Hexagonal ScTi6Ge6 from first principles

This crystal was derived from ScMn6Sn6 (P6/mmm) by replacing Mn by Ti, then replacing Sn by Ge.

How was it computed?
Structure relaxed by PBE in the program Quantum ESPRESSO. Also run on that structure: rSCAN (GPAW). Relaxed separately: the machine-learned potential MACE-MPA-0 and AM05 (VASP).

Computing times, on virtual CPUs of a shared server
Method | k-points | One run
PBE (Quantum ESPRESSO) | 6×6×3 | 3.8 min on 16 CPUs
AM05 (VASP) | 6×6×3 | not given
rSCAN (GPAW) | 6×6×3 | not given
MACE-MPA-0 | n/a | under 1 s on 1 CPU
One run is the wall time to compute the 13-atom cell from scratch, at fixed geometry with those k-points, plus any analysis of its bands, orbitals and charges, which differs between methods.

The density of states is a broadened average over interpolated bands, and can be 20% or more from the value at the Fermi level itself. The spins were started parallel, and another order may lie lower.

Where are the atoms?
The crystal is hexagonal (P6/mmm). Its primitive cell in POSCAR format:
ScTi6Ge6
1.0
5.4528 0 0
-2.7264 4.7223 0
0 0 8.8425
Sc Ti Ge
1 6 6
Direct
0 0 0
0.5 0 0.7516
0.5 0.5 0.7516
0 0.5 0.7516
0.5 0 0.2484
0.5 0.5 0.2484
0 0.5 0.2484
0 0 0.6954
0 0 0.3046
0.3333 0.6667 0.5
0.6667 0.3333 0.5
0.3333 0.6667 0
0.6667 0.3333 0

What is known of its stability?
At 0 K, MACE-MPA-0 finds it unstable, with imaginary vibration at the zone centre (down to 32i cm⁻¹).

What does the calculation predict?
Formation energy (eV/atom): PBE gives −0.512, MACE-MPA-0 gives −0.549, AM05 gives −0.575
Spin moment per atom (μB): PBE gives 0.04, rSCAN gives 0.31, AM05 gives 0.00
Volume per atom (Å³): PBE gives 17.51, MACE-MPA-0 gives 17.28, AM05 gives 16.83
Density of states within 0.4 eV of E_F (states/eV per atom): PBE gives 0.89, rSCAN gives 0.63, AM05 gives 0.87

It has no band gap in PBE, and the states at the Fermi level are mainly Ti d.